Zn2GaSi (Fm-3m)

This crystal was derived from Ru2GaSi (Fm-3m) by replacing Ru by Zn.

Method
GPAW relaxed the cell in PBE, with GPAW's PBE PAW data sets, plane waves to 550 eV, Gaussian smearing of 0.1 eV. A copy was also relaxed with the machine-learned potential PET-OMAD-S and PBEsol (VASP).

Computing times, on virtual CPUs of a shared server
Method | k-points | One run
PBE (GPAW) | 12×12×12 | 58 s on 2 CPUs
PBEsol (VASP) | 12×12×12 | not given
revTPSS (VASP) | 12×12×12 | not given
PET-OMAD-S | n/a | under 1 s on 1 CPU
One run is the wall time to compute the 4-atom cell from scratch, at fixed geometry with those k-points, plus any analysis of its bands, orbitals and charges, which differs between methods.

A machine-learned potential finds that this structure, once disturbed, distorts and gains at least 139 meV per atom. The density of states is a broadened average over interpolated bands, and can be 20% or more from the value at the Fermi level itself. The Fermi velocity is from interpolated bands, which at times puts it 10 to 20% too low.

Properties
Property | Method and value
Formation energy (eV/atom) | PBE gives 0.262, PET-OMAD-S gives 0.238
Volume per atom (Å³) | PBE gives 16.78, PET-OMAD-S gives 15.78, PBEsol gives 15.91
Density of states at E_F (states/eV per atom) | PBE gives 0.41, PBEsol gives 0.41
Highest phonon at Γ (cm⁻¹) | PBE gives 123, PET-OMAD-S gives 132, PBEsol gives 131
Mean Fermi velocity (10⁵ m/s) | PBE gives 11.2, PBEsol gives 11.5

It has no band gap in PBE. With 16×16×16 k-points in place of 12×12×12, PBE gives a density of states at E_F of 0.37 states/eV per atom and a mean Fermi velocity of 12.8 × 10⁵ m/s.

Stability
At 0 K, PBE finds it unstable against strain, though PBEsol finds no imaginary vibration at the zone centre. In PBE it is unstable against its elements.

Structure
Cubic, Fm-3m (No. 225), with a = 6.452 Å
Si 4a (0, 0, 0)
Ga 4b (0, 0, 1/2)
Zn 8c (1/4, 1/4, 1/4)